Relaxed structures: Si3N4

Hydrostatic pressure was applied to Si3N4. The atoms and the lattice relaxed at each pressure.

Si3N4 (I-43d), at 3 GPa, relaxed in PBEsol (VASP):
{"group": "I-43d", "cell": {"a": 6.432}, "sites": [["N", "16c", 0.0303, 0.4697, 0.5303], ["Si", "12a", 0, 0.25, 0.375]]}
